Relaxed structures: ScNbO4

Biaxial strain was applied to ScNbO4 in the (001) plane. Positive strain is tensile. The atoms and the rest of the lattice relaxed, so that the only stress is the imposed one.

ScNbO4 (Cmc21), relaxed in HSEsol (our DFT code):
{"group": "Cmc2_1", "cell": {"a": 3.661, "b": 15.67, "c": 5.154}, "sites": [["Nb", "4a", 0, 0.412, 0.5335], ["O", "4a", 0, 0.107, 0.142], ["O", "4a", 0, 0.2905, 0.7584], ["O", "4a", 0, 0.3316, 0.2535], ["O", "4a", 0, 0.4909, 0.8521], ["Sc", "4a", 0, 0.2099, 0.4464]]}

ScNbO4 (Cmc21), relaxed in AM05 (SIESTA):
{"group": "Cmc2_1", "cell": {"a": 3.678, "b": 15.978, "c": 5.2}, "sites": [["Nb", "4a", 0, 0.4112, 0.9657], ["O", "4a", 0, 0.1073, 0.3504], ["O", "4a", 0, 0.2905, 0.7388], ["O", "4a", 0, 0.3298, 0.2438], ["O", "4a", 0, 0.4958, 0.6643], ["Sc", "4a", 0, 0.2116, 0.0511]]}

ScNbO4 (Cmc21), +0.8% biaxial strain in the (001) plane, relaxed in HSE06 (our DFT code) (doubtful: two programs disagree under PBEsol):
{"group": "Cmc2_1", "cell": {"a": 3.705, "b": 16.008, "c": 5.176}, "sites": [["Nb", "4a", 0, 0.4118, 0.5345], ["O", "4a", 0, 0.1066, 0.1452], ["O", "4a", 0, 0.2899, 0.7593], ["O", "4a", 0, 0.3316, 0.2585], ["O", "4a", 0, 0.4952, 0.8449], ["Sc", "4a", 0, 0.2117, 0.4435]]}

ScNbO4 (Cmc21), +0.8% biaxial strain in the (001) plane, relaxed in PBEsol (our DFT code) (doubtful: two programs disagree under PBEsol):
{"group": "Cmc2_1", "cell": {"a": 3.701, "b": 16.016, "c": 5.16}, "sites": [["Nb", "4a", 0, 0.4111, 0.964], ["O", "4a", 0, 0.1071, 0.3512], ["O", "4a", 0, 0.2899, 0.7396], ["O", "4a", 0, 0.3303, 0.2436], ["O", "4a", 0, 0.4959, 0.6606], ["Sc", "4a", 0, 0.2121, 0.0549]]}

ScNbO4 (Cmc21), +0.8% biaxial strain in the (001) plane, relaxed in r2SCAN (our DFT code) (doubtful: two programs disagree under PBEsol):
{"group": "Cmc2_1", "cell": {"a": 3.719, "b": 15.97, "c": 5.185}, "sites": [["Nb", "4a", 0, 0.412, 0.9658], ["O", "4a", 0, 0.1072, 0.3569], ["O", "4a", 0, 0.2893, 0.7411], ["O", "4a", 0, 0.3321, 0.2451], ["O", "4a", 0, 0.4922, 0.6482], ["Sc", "4a", 0, 0.2113, 0.0569]]}

ScNbO4 (Cmc21), +0.8% biaxial strain in the (001) plane, relaxed in HSEsol (our DFT code):
{"group": "Cmc2_1", "cell": {"a": 3.69, "b": 15.794, "c": 5.134}, "sites": [["Nb", "4a", 0, 0.4116, 0.5353], ["O", "4a", 0, 0.107, 0.1433], ["O", "4a", 0, 0.2905, 0.7591], ["O", "4a", 0, 0.3311, 0.2555], ["O", "4a", 0, 0.4932, 0.8479], ["Sc", "4a", 0, 0.2108, 0.4449]]}

ScNbO4 (Cmc21), +0.8% biaxial strain in the (001) plane, relaxed in AM05 (SIESTA):
{"group": "Cmc2_1", "cell": {"a": 3.706, "b": 16.111, "c": 5.176}, "sites": [["Nb", "4a", 0, 0.4109, 0.9642], ["O", "4a", 0, 0.1072, 0.3496], ["O", "4a", 0, 0.2904, 0.7383], ["O", "4a", 0, 0.3295, 0.242], ["O", "4a", 0, 0.4977, 0.6674], ["Sc", "4a", 0, 0.2124, 0.0524]]}

ScNbO4 (Cmc21), +1.6% biaxial strain in the (001) plane, relaxed in HSE06 (our DFT code) (doubtful: two programs disagree under PBEsol):
{"group": "Cmc2_1", "cell": {"a": 3.734, "b": 16.135, "c": 5.154}, "sites": [["Nb", "4a", 0, 0.4115, 0.5357], ["O", "4a", 0, 0.1067, 0.146], ["O", "4a", 0, 0.2895, 0.7597], ["O", "4a", 0, 0.3314, 0.2601], ["O", "4a", 0, 0.4969, 0.843], ["Sc", "4a", 0, 0.2126, 0.4414]]}

ScNbO4 (Cmc21), +1.6% biaxial strain in the (001) plane, relaxed in PBEsol (our DFT code) (doubtful: two programs disagree under PBEsol):
{"group": "Cmc2_1", "cell": {"a": 3.73, "b": 16.143, "c": 5.138}, "sites": [["Nb", "4a", 0, 0.4109, 0.5374], ["O", "4a", 0, 0.1072, 0.1494], ["O", "4a", 0, 0.2897, 0.7608], ["O", "4a", 0, 0.3301, 0.258], ["O", "4a", 0, 0.4975, 0.8373], ["Sc", "4a", 0, 0.2128, 0.4432]]}

ScNbO4 (Cmc21), +1.6% biaxial strain in the (001) plane, relaxed in r2SCAN (our DFT code) (doubtful: two programs disagree under PBEsol):
{"group": "Cmc2_1", "cell": {"a": 3.748, "b": 16.097, "c": 5.164}, "sites": [["Nb", "4a", 0, 0.4116, 0.9642], ["O", "4a", 0, 0.1073, 0.3556], ["O", "4a", 0, 0.2891, 0.7406], ["O", "4a", 0, 0.3318, 0.2434], ["O", "4a", 0, 0.4942, 0.6513], ["Sc", "4a", 0, 0.2121, 0.0589]]}

ScNbO4 (Cmc21), +1.6% biaxial strain in the (001) plane, relaxed in HSEsol (our DFT code):
{"group": "Cmc2_1", "cell": {"a": 3.719, "b": 15.92, "c": 5.114}, "sites": [["Nb", "4a", 0, 0.4112, 0.9631], ["O", "4a", 0, 0.1071, 0.3556], ["O", "4a", 0, 0.2903, 0.7404], ["O", "4a", 0, 0.3308, 0.2427], ["O", "4a", 0, 0.4952, 0.6553], ["Sc", "4a", 0, 0.2116, 0.0569]]}

ScNbO4 (Cmc21), +1.6% biaxial strain in the (001) plane, relaxed in AM05 (SIESTA):
{"group": "Cmc2_1", "cell": {"a": 3.736, "b": 16.239, "c": 5.154}, "sites": [["Nb", "4a", 0, 0.4108, 0.9629], ["O", "4a", 0, 0.1072, 0.3496], ["O", "4a", 0, 0.2901, 0.738], ["O", "4a", 0, 0.3294, 0.2406], ["O", "4a", 0, 0.499, 0.6683], ["Sc", "4a", 0, 0.2131, 0.0546]]}

ScNbO4 (Cmc21), +2.4% biaxial strain in the (001) plane, relaxed in HSE06 (our DFT code) (doubtful: two programs disagree under PBEsol):
{"group": "Cmc2_1", "cell": {"a": 3.764, "b": 16.262, "c": 5.135}, "sites": [["Nb", "4a", 0, 0.4112, 0.9631], ["O", "4a", 0, 0.1069, 0.353], ["O", "4a", 0, 0.2889, 0.7402], ["O", "4a", 0, 0.3316, 0.2384], ["O", "4a", 0, 0.4983, 0.6577], ["Sc", "4a", 0, 0.2134, 0.0616]]}

ScNbO4 (Cmc21), +2.4% biaxial strain in the (001) plane, relaxed in PBEsol (our DFT code) (doubtful: two programs disagree under PBEsol):
{"group": "Cmc2_1", "cell": {"a": 3.759, "b": 16.27, "c": 5.116}, "sites": [["Nb", "4a", 0, 0.4107, 0.9614], ["O", "4a", 0, 0.1073, 0.3503], ["O", "4a", 0, 0.2892, 0.739], ["O", "4a", 0, 0.3302, 0.2407], ["O", "4a", 0, 0.4987, 0.6632], ["Sc", "4a", 0, 0.2136, 0.0594]]}

ScNbO4 (Cmc21), +2.4% biaxial strain in the (001) plane, relaxed in r2SCAN (our DFT code) (doubtful: two programs disagree under PBEsol):
{"group": "Cmc2_1", "cell": {"a": 3.778, "b": 16.224, "c": 5.144}, "sites": [["Nb", "4a", 0, 0.4113, 0.9628], ["O", "4a", 0, 0.1074, 0.3545], ["O", "4a", 0, 0.2887, 0.7404], ["O", "4a", 0, 0.3317, 0.2418], ["O", "4a", 0, 0.4959, 0.6533], ["Sc", "4a", 0, 0.2129, 0.0613]]}

ScNbO4 (Cmc21), +2.4% biaxial strain in the (001) plane, relaxed in HSEsol (our DFT code):
{"group": "Cmc2_1", "cell": {"a": 3.749, "b": 16.045, "c": 5.093}, "sites": [["Nb", "4a", 0, 0.411, 0.9618], ["O", "4a", 0, 0.1072, 0.3546], ["O", "4a", 0, 0.2899, 0.74], ["O", "4a", 0, 0.3307, 0.2412], ["O", "4a", 0, 0.4968, 0.6573], ["Sc", "4a", 0, 0.2124, 0.0591]]}

ScNbO4 (Cmc21), +2.4% biaxial strain in the (001) plane, relaxed in AM05 (SIESTA):
{"group": "Cmc2_1", "cell": {"a": 3.765, "b": 16.367, "c": 5.134}, "sites": [["Nb", "4a", 0, 0.4106, 0.9618], ["O", "4a", 0, 0.1073, 0.3494], ["O", "4a", 0, 0.2895, 0.738], ["O", "4a", 0, 0.3296, 0.2393], ["O", "4a", 0, 0.4999, 0.668], ["Sc", "4a", 0, 0.2139, 0.0575]]}

ScNbO4 (Cmc21), +2.4% biaxial strain in the (001) plane, other dimensions held, relaxed in HSE06 (our DFT code) (doubtful: two programs disagree under PBEsol):
{"group": "Cmc2_1", "cell": {"a": 3.764, "b": 16.262, "c": 5.196}, "sites": [["Nb", "4a", 0, 0.4116, 0.9632], ["O", "4a", 0, 0.1068, 0.3539], ["O", "4a", 0, 0.2888, 0.7409], ["O", "4a", 0, 0.3318, 0.2352], ["O", "4a", 0, 0.4981, 0.6569], ["Sc", "4a", 0, 0.2141, 0.064]]}

ScNbO4 (Cmc21), +2.4% biaxial strain in the (001) plane, other dimensions held, relaxed in PBEsol (our DFT code) (doubtful: two programs disagree under PBEsol):
{"group": "Cmc2_1", "cell": {"a": 3.759, "b": 16.27, "c": 5.183}, "sites": [["Nb", "4a", 0, 0.4111, 0.9615], ["O", "4a", 0, 0.1072, 0.3515], ["O", "4a", 0, 0.2891, 0.7398], ["O", "4a", 0, 0.3306, 0.2373], ["O", "4a", 0, 0.4985, 0.6622], ["Sc", "4a", 0, 0.2144, 0.0618]]}

ScNbO4 (Cmc21), +2.4% biaxial strain in the (001) plane, other dimensions held, relaxed in r2SCAN (our DFT code) (doubtful: two programs disagree under PBEsol):
{"group": "Cmc2_1", "cell": {"a": 3.778, "b": 16.224, "c": 5.205}, "sites": [["Nb", "4a", 0, 0.4116, 0.9629], ["O", "4a", 0, 0.1073, 0.3552], ["O", "4a", 0, 0.2887, 0.7408], ["O", "4a", 0, 0.3318, 0.2384], ["O", "4a", 0, 0.496, 0.6535], ["Sc", "4a", 0, 0.2136, 0.0632]]}

ScNbO4 (Cmc21), +2.4% biaxial strain in the (001) plane, other dimensions held, relaxed in HSEsol (our DFT code):
{"group": "Cmc2_1", "cell": {"a": 3.749, "b": 16.045, "c": 5.154}, "sites": [["Nb", "4a", 0, 0.4113, 0.9619], ["O", "4a", 0, 0.1071, 0.3553], ["O", "4a", 0, 0.2899, 0.7406], ["O", "4a", 0, 0.3309, 0.2378], ["O", "4a", 0, 0.4968, 0.6572], ["Sc", "4a", 0, 0.213, 0.0613]]}

ScNbO4 (Cmc21), +2.4% biaxial strain in the (001) plane, other dimensions held, relaxed in AM05 (SIESTA):
{"group": "Cmc2_1", "cell": {"a": 3.765, "b": 16.367, "c": 5.2}, "sites": [["Nb", "4a", 0, 0.4111, 0.9619], ["O", "4a", 0, 0.1073, 0.3507], ["O", "4a", 0, 0.2894, 0.7388], ["O", "4a", 0, 0.33, 0.236], ["O", "4a", 0, 0.4996, 0.6665], ["Sc", "4a", 0, 0.2147, 0.06]]}
